Crystal record: Bi4MnFe7O18 (P1)

The starting structure is that of Bi4CrAl7O18 (P2), with Cr replaced by Mn, and Al replaced by Fe.

Method
VASP relaxed the atoms and the lattice in PBE+U, with PBE PAW potentials (O, Mn_pv, Fe_pv, Bi), a 520 eV cutoff, Gaussian smearing of 0.05 eV, U = 3.9 eV on Mn d, U = 5.3 eV on Fe d and 3×4×3 k-points along the computed cell's own vectors. r2SCAN was run once at that geometry, with no U, from the same starting spins. The spins are collinear and spin–orbit coupling is left out, so no moment has an orbital part. An atom's moment is the part within a sphere round it, so the atoms' moments needn't add up to the cell's. In a test, such moments on V to Ni lay typically 0.2 to 0.4 μB from measured ordered moments. In a test, a search of spin orders like the one below ended with antiparallel spins for three in four known antiferromagnets, and with parallel ones for seven in eight ferromagnets.

Computing times, on virtual CPUs of a shared Intel Xeon server
Method | k-points | Work | Runs | Total CPU time
PBE+U (VASP) | 3×4×3 | 1 cell of 30 atoms, relaxed | 11 | 11 h
r2SCAN (VASP) | 3×4×3 | 1 cell of 30 atoms, fixed geometry | 1 | 2.2 h
A total includes any relaxation, mostly from another method's geometry, and further runs for band edges, spin states, other properties or references, whose cells and meshes can differ.

The relaxed crystal lies within 0.1 Å of the higher symmetry P2. In a test of crystals so near a higher symmetry, about one in twenty had stopped over 1 meV per atom short of its minimum. The PBE+U formation energy is against the pure elements, each relaxed by the same method but with no U on Mn or Fe. It includes the fitted corrections of Wang et al. (2021) that the Materials Project uses: −0.687 eV for each O, −1.668 eV for each Mn and −2.256 eV for each Fe. In a test on known compounds, such values lay typically 0.05 eV per atom from measured enthalpies, and over 0.18 in one case of ten. It doesn't show whether the crystal is stable against other compounds.

Structure
The crystal is triclinic (P1). Its 30-atom cell in fractional coordinates:
a, b, c = 8.105, 6.097, 8.647 Å; α, β, γ = 90°, 90.92°, 89.8°
O 0.3806 0.2384 0.7288
O 0.6208 0.2423 0.2733
O 0.8737 0.7511 0.7886
O 0.1271 0.7538 0.2122
O 0.6255 0.7609 0.2959
O 0.3728 0.7574 0.7029
O 0.1285 0.2404 0.2049
O 0.8714 0.2369 0.7941
O 0.499 0.5513 0.0003
O 0.0007 0.4726 0.5002
O 0.1332 0.4927 0.9092
O 0.8664 0.5012 0.0899
O 0.6348 0.4942 0.585
O 0.3642 0.498 0.4149
O 0.1515 0.9918 0.9377
O 0.8486 0.9952 0.0625
O 0.6497 0.009 0.5635
O 0.3505 0.0118 0.4368
Mn 0.5022 0.2571 0.4998
Fe 0.0022 0.2548 0.9999
Fe 0.498 0.7433 0.5003
Fe 0.9979 0.7372 0.9998
Fe 0.3527 0.5089 0.8392
Fe 0.647 0.5086 0.1605
Fe 0.8563 0.4919 0.6618
Fe 0.1445 0.4918 0.3381
Bi 0.1857 0.0121 0.6845
Bi 0.8142 0.0088 0.3156
Bi 0.6804 0.9944 0.8213
Bi 0.3197 0.9922 0.1788

Spin moments in μB, in the same order of atoms:
PBE+U: −0.13 0.07 0.03 −0.14 0.15 −0.02 −0.02 0.16 0.00 0.00 −0.10 0.09 0.21 0.01 0.00 0.00 0.10 0.11 −3.85 4.29 4.28 −4.29 −4.19 4.19 4.21 −4.18 −0.02 0.03 0.02 −0.03
r2SCAN: −0.17 0.09 0.04 −0.19 0.20 −0.03 −0.03 0.20 0.00 0.00 −0.12 0.11 0.25 −0.01 0.01 −0.01 0.10 0.11 −3.69 4.09 4.08 −4.09 −3.93 3.94 3.97 −3.93 −0.03 0.03 0.02 −0.03

Results
Net spin moment of the 30-atom cell: PBE+U gives 1.00 μB, r2SCAN gives 1.00 μB
Formation energy: PBE+U gives −1.706 eV/atom
Volume: PBE+U gives 14.24 Å³ per atom

In PBE+U the state given has antiparallel spins that don't cancel, and a gap at the computed k-points. Its spins started with sizes of 5 μB on Mn and 5 μB on Fe. The crystal was first relaxed from a start with parallel spins, and two other patterns of signs were then tried at that geometry. The lower lay 111 meV per atom of Fe or Mn below the first state, so it was relaxed in its turn and is the one given. The first had parallel spins, with a net moment of 39.00 μB for this cell. An order that wasn't tried may lie lower. The relaxation kept the symmetry of the atoms and their starting spins. Any distortions of under 0.02 Å were then averaged out. The crystal started in the space group P2 and ended in P1. That change may belong to this one state at 0 K, and need not be seen in a sample.